Relaxed structures: SrSc2FeO6

In SrSc2FeO6, one Fe atom in 4 was replaced by Co or Ru. All runs used one cell of 40 atoms, in which the atoms and the lattice relaxed.

SrSc2FeO6 (R-3), spin-polarized, relaxed in r2SCAN+rVV10:
{"group": "R-3", "cell": {"a": 5.623, "c": 13.93}, "sites": [["Fe", "3a", 0, 0, 0], ["O", "18f", 0.0329, 0.2878, 0.9145], ["Sc", "6c", 0, 0, 0.2007], ["Sr", "3b", 0, 0, 0.5]]}

SrSc2FeO6 (R-3), spin-polarized, relaxed in HSE06:
{"group": "R-3", "cell": {"a": 5.631, "c": 14.071}, "sites": [["Fe", "3a", 0, 0, 0], ["O", "18f", 0.0333, 0.7459, 0.9135], ["Sc", "6c", 0, 0, 0.1992], ["Sr", "3b", 0, 0, 0.5]]}

SrSc2FeO6 (R-3), spin-polarized, relaxed in HSE12s:
{"group": "R-3", "cell": {"a": 5.62, "c": 14.092}, "sites": [["Fe", "3a", 0, 0, 0], ["O", "18f", 0.0337, 0.2876, 0.9129], ["Sc", "6c", 0, 0, 0.1989], ["Sr", "3b", 0, 0, 0.5]]}

Co substituting for Fe in SrSc2FeO6 (R-3), 1 in 4, spin-polarized, relaxed in r2SCAN:
{"group": "R-3", "cell": {"a": 11.289, "c": 13.94}, "sites": [["Co", "3a", 0, 0, 0], ["Fe", "9e", 0, 0.5, 0], ["O", "18f", 0.0166, 0.6441, 0.0854], ["O", "18f", 0.0189, 0.1472, 0.0908], ["O", "18f", 0.0227, 0.2052, 0.4194], ["O", "18f", 0.0437, 0.8496, 0.2536], ["Sc", "6c", 0, 0, 0.196], ["Sc", "18f", 0.0023, 0.5024, 0.2002], ["Sr", "3b", 0, 0, 0.5], ["Sr", "9d", 0, 0.5, 0.5]]}

Co substituting for Fe in SrSc2FeO6 (R-3), 1 in 4, spin-polarized, relaxed in PBEsol (doubtful):
{"group": "R-3", "cell": {"a": 11.184, "c": 13.558}, "sites": [["Co", "3a", 0, 0, 0], ["Fe", "9e", 0, 0.5, 0], ["O", "18f", 0.0163, 0.3749, 0.0839], ["O", "18f", 0.0172, 0.8733, 0.0844], ["O", "18f", 0.0246, 0.8168, 0.4167], ["O", "18f", 0.0412, 0.1918, 0.2504], ["Sc", "6c", 0, 0, 0.1968], ["Sc", "18f", 0.0013, 0.5011, 0.7982], ["Sr", "3b", 0, 0, 0.5], ["Sr", "9d", 0, 0.5, 0.5]]}

Co substituting for Fe in SrSc2FeO6 (R-3), 1 in 4, spin-polarized, relaxed in r2SCAN+rVV10:
{"group": "R-3", "cell": {"a": 11.26, "c": 13.872}, "sites": [["Co", "3a", 0, 0, 0], ["Fe", "9e", 0, 0.5, 0], ["O", "18f", 0.0161, 0.6441, 0.0853], ["O", "18f", 0.0186, 0.1474, 0.0904], ["O", "18f", 0.0227, 0.2048, 0.4191], ["O", "18f", 0.0431, 0.8492, 0.2536], ["Sc", "6c", 0, 0, 0.1966], ["Sc", "18f", 0.0022, 0.5023, 0.2009], ["Sr", "3b", 0, 0, 0.5], ["Sr", "9d", 0, 0.5, 0.5]]}

Ru substituting for Fe in SrSc2FeO6 (R-3), 1 in 4, spin-polarized, relaxed in r2SCAN:
{"group": "R-3", "cell": {"a": 11.302, "c": 14.169}, "sites": [["Fe", "9e", 0, 0.5, 0], ["O", "18f", 0.0145, 0.6397, 0.083], ["O", "18f", 0.0176, 0.2044, 0.4238], ["O", "18f", 0.0183, 0.145, 0.0848], ["O", "18f", 0.0369, 0.85, 0.2462], ["Ru", "3a", 0, 0, 0], ["Sc", "6c", 0, 0, 0.2045], ["Sc", "18f", 0.0041, 0.4982, 0.1977], ["Sr", "3b", 0, 0, 0.5], ["Sr", "9d", 0, 0.5, 0.5]]}

Ru substituting for Fe in SrSc2FeO6 (R-3), 1 in 4, spin-polarized, relaxed in PBEsol:
{"group": "R-3", "cell": {"a": 11.253, "c": 13.982}, "sites": [["Fe", "9e", 0, 0.5, 0], ["O", "18f", 0.0125, 0.6368, 0.081], ["O", "18f", 0.0148, 0.2025, 0.4254], ["O", "18f", 0.0186, 0.1455, 0.0873], ["O", "18f", 0.0374, 0.8489, 0.2501], ["Ru", "3a", 0, 0, 0], ["Sc", "6c", 0, 0, 0.2047], ["Sc", "18f", 0.0047, 0.4971, 0.1973], ["Sr", "3b", 0, 0, 0.5], ["Sr", "9d", 0, 0.5, 0.5]]}

Ru substituting for Fe in SrSc2FeO6 (R-3), 1 in 4, spin-polarized, relaxed in r2SCAN+rVV10:
{"group": "R-3", "cell": {"a": 11.277, "c": 14.097}, "sites": [["Fe", "9e", 0, 0.5, 0], ["O", "18f", 0.014, 0.6398, 0.0828], ["O", "18f", 0.0176, 0.2039, 0.4235], ["O", "18f", 0.0178, 0.1451, 0.0848], ["O", "18f", 0.0365, 0.8495, 0.2464], ["Ru", "3a", 0, 0, 0], ["Sc", "6c", 0, 0, 0.2051], ["Sc", "18f", 0.0041, 0.4981, 0.1982], ["Sr", "3b", 0, 0, 0.5], ["Sr", "9d", 0, 0.5, 0.5]]}

Ru substituting for Fe in SrSc2FeO6 (R-3), 1 in 4, spin-polarized, relaxed in HSE06:
{"group": "R-3", "cell": {"a": 11.279, "c": 14.2}, "sites": [["Fe", "9e", 0, 0.5, 0], ["O", "18f", 0.0144, 0.6397, 0.0836], ["O", "18f", 0.0179, 0.1441, 0.0842], ["O", "18f", 0.0185, 0.2052, 0.4241], ["O", "18f", 0.0372, 0.8502, 0.2451], ["Ru", "3a", 0, 0, 0], ["Sc", "6c", 0, 0, 0.2032], ["Sc", "18f", 0.0037, 0.4984, 0.1972], ["Sr", "3b", 0, 0, 0.5], ["Sr", "9d", 0, 0.5, 0.5]]}

Ru substituting for Fe in SrSc2FeO6 (R-3), 1 in 4, spin-polarized, relaxed in HSE12s:
{"group": "R-3", "cell": {"a": 11.246, "c": 14.179}, "sites": [["Fe", "9e", 0, 0.5, 0], ["O", "18f", 0.0144, 0.6404, 0.0845], ["O", "18f", 0.0175, 0.1434, 0.0839], ["O", "18f", 0.0196, 0.2058, 0.4238], ["O", "18f", 0.0376, 0.8504, 0.2444], ["Ru", "3a", 0, 0, 0], ["Sc", "6c", 0, 0, 0.2031], ["Sc", "18f", 0.0032, 0.4989, 0.1973], ["Sr", "3b", 0, 0, 0.5], ["Sr", "9d", 0, 0.5, 0.5]]}
